Relaxed structures: Hf3Ti2N5

In Hf3Ti2N5, every Ti atom was replaced by V or Zr. Each began in the structure of Hf3Ti2N5, and the atoms and the lattice relaxed within its symmetry.

Hf3V2N5 (R-3m), spin-polarized, relaxed in PBE (VASP):
{"group": "R-3m", "cell": {"a": 3.145, "c": 37.099}, "sites": [["Hf", "3a", 0, 0, 0], ["Hf", "6c", 0, 0, 0.4051], ["N", "3b", 0, 0, 0.5], ["N", "6c", 0, 0, 0.1059], ["N", "6c", 0, 0, 0.2969], ["V", "6c", 0, 0, 0.1936]]}

Hf3V2N5 (R-3m), held on the lattice of Hf3Ti2N5, spin-polarized, relaxed in PBE (VASP):
{"group": "R-3m", "cell": {"a": 3.141, "c": 38.208}, "sites": [["Hf", "3a", 0, 0, 0], ["Hf", "6c", 0, 0, 0.4048], ["N", "3b", 0, 0, 0.5], ["N", "6c", 0, 0, 0.1056], ["N", "6c", 0, 0, 0.2969], ["V", "6c", 0, 0, 0.1935]]}
